Computed properties of NaAcPb2Se3S (Immm)

This crystal was built from NaAcPb2S4 (I4/mmm) by replacing 75% of the S by Se in an ordered pattern.

Method
The geometry is from r2SCAN (our DFT code, 590 eV cutoff) under symmetry constraints. Single-point runs followed with the hybrid HSE06 (VASP). Values from PBEsol (our DFT code) follow a separate relaxation.

Computing times, on virtual CPUs of a shared AMD EPYC server
Method | k-points | One run
r2SCAN (our DFT code) | 6×6×6 | 2.3 min on 1 CPU
PBEsol (our DFT code) | 6×6×6 | 83 s on 1 CPU
HSE06 (VASP) | 4×4×4 | not given
One run is the wall time to compute the 8-atom cell from scratch, at fixed geometry with those k-points, plus any analysis of its bands, orbitals and charges, which differs between methods.

Spin-orbit coupling is left out of the properties listed below, though the crystal holds Ac and Pb. The formation energy's elemental references include the S8 molecule.

Structure
The crystal is orthorhombic (Immm). Its primitive cell in fractional coordinates:
a, b, c = 7.53, 7.53, 7.53 Å; α, β, γ = 132.21°, 131.52°, 70.45°
Na 0 0 0
S 0.5 0 0.5
Se 0 0.5 0.5
Se 0.2483 0.2483 0
Se 0.7517 0.7517 0
Pb 0.7448 0.2448 0.5
Pb 0.2552 0.7552 0.5
Ac 0.5 0.5 0

Na has 2 S at 3.09 and 4 Se at 3.05 Å; Ac has 2 S at 3.05 and 4 Se at 3.09 to 3.10 Å; Pb has 1 S at 3.01 and 5 Se at 3.05 to 3.14 Å.

Properties
Property | r2SCAN | HSE06 | PBEsol
Band gap (eV) | 1.14 | 1.32 | 0.70
Formation energy (eV/atom) | −1.371 | n/a | −1.148
Volume per atom (Å³) | 29.01 | n/a | 28.02
Bulk modulus (GPa) | n/a | n/a | 50
Harmonic-mean electron mass (m_e) | 0.161 | n/a | 0.129
Harmonic-mean hole mass (m_e) | 0.16 | n/a | 0.12

In r2SCAN the gap is direct; the valence edge is mainly Se p and Pb s; the conduction edge is mainly Pb p.

Stability
At 0 K, r2SCAN finds it unstable, with imaginary vibration at the zone centre (down to 31i cm⁻¹), though PBEsol finds no imaginary vibration at the zone centre.